Relaxed structures: HgS

In HgS, every S atom was replaced by Se or Te. Each began in the structure of HgS, and the atoms and the lattice relaxed within its symmetry.

HgTe (P3221), relaxed in PBE+D3(BJ) (Quantum ESPRESSO):
{"group": "P3_221", "cell": {"a": 4.523, "c": 10.243}, "sites": [["Hg", "3a", 0, 0.6528, "1/3"], ["Te", "3b", 0, 0.5476, "5/6"]]}

HgSe (P3221), held on the lattice of HgS, relaxed in PBE+D3(BJ) (Quantum ESPRESSO):
{"group": "P3_221", "cell": {"a": 4.174, "c": 9.516}, "sites": [["Hg", "3a", 0, 0.6672, "1/3"], ["Se", "3b", 0, 0.5503, "5/6"]]}
